Relaxed structures: AlBNP

In AlBNP, every P atom was replaced by As or Sb. Each began in the structure of AlBNP, and the atoms and the lattice relaxed within its symmetry.

AlBNAs (P-6m2), held on the lattice of AlBNP, relaxed in PBE+D3(BJ) (VASP):
{"group": "P-6m2", "cell": {"a": 3.161, "c": 6.477}, "sites": [["Al", "1f", "2/3", "1/3", 0.5], ["As", "1e", "2/3", "1/3", 0], ["B", "1a", 0, 0, 0], ["N", "1d", "1/3", "2/3", 0.5]]}
